Relaxed structures: HfTa2Nb3N6

One point defect at a time was put into HfTa2Nb3N6: N vacancy (next to 3 Nb and 3 Ta); Ta-on-Nb antisite (site 2 of 3); Nb-on-Ta antisite (site 2 of 2). The perfect cell has 24 atoms. Its lattice was held, and the atoms relaxed.

HfTa2Nb3N6 (Pm), relaxed in PBEsol:
{"group": "Pm", "cell": {"a": 2.979, "b": 5.507, "c": 7.885, "beta": 100.89}, "sites": [["Hf", "1b", 0.2224, 0.5, 0.4447], ["N", "2c", 0.0011, 0.25, 0.0024], ["N", "2c", 0.3351, 0.246, 0.67], ["N", "2c", 0.6641, 0.2445, 0.3282], ["Nb", "1a", 0.4444, 0, 0.8889], ["Nb", "1a", 0.7783, 0, 0.5565], ["Nb", "1b", 0.89, 0.5, 0.7798], ["Ta", "1a", 0.1105, 0, 0.2212], ["Ta", "1b", 0.5539, 0.5, 0.1078]]}

A neutral N vacancy (next to 3 Nb and 3 Ta) in HfTa2Nb3N6 (Pm), 24-atom cell, relaxed in PBEsol:
23
Lattice="0 -5.9572 0 5.5066 -2.9786 0 0 1.4893 7.7432" pbc="T T T"
N 1.374 -5.957 0.019
N 4.182 -5.956 0.014
N 4.104 -2.979 0.036
Ta 2.742 -4.486 0.837
Ta 2.744 -1.473 0.841
Ta 0.033 -2.976 1.733
Ta 5.504 -2.98 1.695
N 4.156 -7.455 2.537
N 4.161 -4.458 2.539
N 1.344 -4.488 2.559
N 1.345 -1.471 2.559
Hf 2.743 -2.982 3.437
Hf 2.757 -5.956 3.454
Nb 5.503 -7.45 4.299
Nb 0.002 -1.485 4.318
N 4.144 -5.95 5.18
N 1.355 -2.984 5.176
N 4.138 -2.987 5.172
N 1.356 0.007 5.176
Nb 2.723 -1.494 6.05
Nb 2.758 -4.467 6.062
Nb 0.014 -2.996 6.859
Nb 0.013 0.021 6.86

A neutral Ta-on-Nb antisite (site 2 of 3) in HfTa2Nb3N6 (Pm), 24-atom cell, relaxed in PBEsol:
24
Lattice="0 -5.9572 0 5.5066 -2.9786 0 0 1.4893 7.7432" pbc="T T T"
N 1.372 -5.969 0.013
N 4.135 -5.945 0.013
N 1.372 -2.966 0.013
N 4.135 -2.991 0.013
Ta 2.746 -4.468 0.835
Ta 2.761 -1.489 0.835
Ta 0 -2.976 1.716
Ta 0 -0.002 1.717
N 4.16 -7.446 2.542
N 1.346 -4.467 2.542
N 4.157 -4.469 2.541
N 1.349 -1.49 2.541
Hf 2.751 -5.958 3.445
Hf 2.755 -2.979 3.445
Nb 0 -4.464 4.308
Nb 0 -1.493 4.309
N 4.151 -5.957 5.186
N 1.356 -2.979 5.186
N 4.156 -2.979 5.2
N 1.35 0 5.2
Nb 2.753 -4.468 6.036
Nb 2.753 -1.489 6.036
Nb 0 -2.978 6.876
Ta 0 0 6.884

A neutral Nb-on-Ta antisite (site 2 of 2) in HfTa2Nb3N6 (Pm), 24-atom cell, relaxed in PBEsol:
24
Lattice="0 -5.9572 0 5.5066 -2.9786 0 0 1.4893 7.7432" pbc="T T T"
N 1.373 -5.944 0.013
N 4.134 -5.944 0.013
N 1.372 -2.992 0.013
N 4.135 -2.992 0.013
Ta 2.753 -4.468 0.828
Nb 2.753 -1.489 0.834
Ta 0 -2.978 1.712
Ta 0 0 1.712
N 1.349 -4.468 2.539
N 4.157 -4.468 2.539
N 4.167 -7.447 2.554
N 1.34 -1.489 2.554
Hf 2.753 -5.961 3.442
Hf 2.753 -2.975 3.442
Nb 0.002 -4.468 4.311
Nb 5.504 -4.468 4.311
N 4.149 -5.958 5.186
N 1.354 -2.978 5.189
N 4.153 -2.978 5.189
N 1.358 -0.001 5.186
Nb 2.753 -4.466 6.041
Nb 2.753 -1.492 6.041
Nb 5.498 -5.957 6.884
Nb 0.008 0 6.884
